Computed properties of CaCdSn2 (Amm2)

The starting structure is that of CaSn (Cmcm), with 1/2 of the Ca replaced by Cd in one ordered arrangement.

How was it computed?
The geometry is from PBEsol (VASP, 450 eV cutoff) under symmetry constraints. Values from the machine-learned potential PET-MAD-S 1.6 follow a separate relaxation.

Computing times, on virtual CPUs of a shared server
Method | k-points | One run
PBEsol (VASP) | 8×8×8 | 2.2 min on 1 CPU
LAK (VASP) | 8×8×8 | 6.3 min on 1 CPU
PET-MAD-S 1.6 | n/a | under 1 s on 1 CPU
One run is the wall time to compute the 4-atom cell from scratch, at fixed geometry with those k-points, plus any analysis of its bands, orbitals and charges, which differs between methods.

A machine-learned potential finds that this structure, once disturbed, distorts and gains at least 113 meV per atom. The density of states is a broadened average over interpolated bands, and can be 20% or more from the value at the Fermi level itself. The Fermi velocity is from interpolated bands, which at times puts it 10 to 20% too low.

Where are the atoms?
The crystal is orthorhombic (Amm2). Its primitive cell in POSCAR format:
CaCdSn2
1.0
4.3311 0 0
0 2.2784 5.529
0 -2.2784 5.529
Ca Cd Sn
1 1 2
Direct
0 0.1304 0.1304
0.5 0.8664 0.8664
0.5 0.594 0.594
0 0.4092 0.4092

What does the calculation predict?
Formation energy (eV/atom): PBEsol gives −0.284, PET-MAD-S 1.6 gives −0.286
Volume per atom (Å³): PBEsol gives 27.28, PET-MAD-S 1.6 gives 28.13
Density of states at E_F (states/eV per atom): PBEsol gives 0.39
Mean Fermi velocity (10⁵ m/s): PBEsol gives 6.9

It has no band gap in PBEsol.

What is known of its stability?
At 0 K, PET-MAD-S 1.6 finds it unstable against strain.